Relaxed structures: In4TeSeS2

In In4TeSeS2, every In atom was replaced by Al or Ga. Each began in the structure of In4TeSeS2, and the atoms and the lattice relaxed within its symmetry.

Al4TeSeS2 (P3m1), relaxed in PBE+D3(BJ):
{"group": "P3m1", "cell": {"a": 3.724, "c": 16.161}, "sites": [["Al", "1a", 0, 0, 0.0902], ["Al", "1a", 0, 0, 0.932], ["Al", "1c", "2/3", "1/3", 0.4196], ["Al", "1c", "2/3", "1/3", 0.5783], ["S", "1a", 0, 0, 0.6393], ["S", "1b", "1/3", "2/3", 0.1511], ["Se", "1a", 0, 0, 0.3471], ["Te", "1b", "1/3", "2/3", 0.8424]]}

Ga4TeSeS2 (P3m1), relaxed in PBE+D3(BJ):
{"group": "P3m1", "cell": {"a": 3.769, "c": 15.738}, "sites": [["Ga", "1a", 0, 0, 0.0875], ["Ga", "1a", 0, 0, 0.9327], ["Ga", "1c", "2/3", "1/3", 0.4211], ["Ga", "1c", "2/3", "1/3", 0.5767], ["S", "1a", 0, 0, 0.6409], ["S", "1b", "1/3", "2/3", 0.1516], ["Se", "1a", 0, 0, 0.3469], ["Te", "1b", "1/3", "2/3", 0.8426]]}
